Relaxed structures: In2GaAlO6

In In2GaAlO6, one In atom in 6 was replaced by Ti or Pb. All runs used one cell of 30 atoms, in which the atoms and the lattice relaxed.

Ti substituting for In in In2GaAlO6 (P-6m2), 1 in 6, spin-polarized, relaxed in PBE (VASP):
{"group": "P31m", "cell": {"a": 5.758, "c": 11.967}, "sites": [["Al", "3c", 0, 0.6651, 0.5032], ["Ga", "3c", 0, 0.3301, 0.9964], ["In", "1a", 0, 0, 0.2434], ["In", "2b", "1/3", "2/3", 0.2594], ["In", "2b", "1/3", "2/3", 0.7551], ["O", "1a", 0, 0, 0.0136], ["O", "1a", 0, 0, 0.5154], ["O", "2b", "1/3", "2/3", 0.5028], ["O", "2b", "1/3", "2/3", 0.9853], ["O", "3c", 0, 0.2991, 0.8289], ["O", "3c", 0, 0.3457, 0.1638], ["O", "3c", 0, 0.6722, 0.6601], ["O", "3c", 0, 0.6765, 0.347], ["Ti", "1a", 0, 0, 0.7239]]}
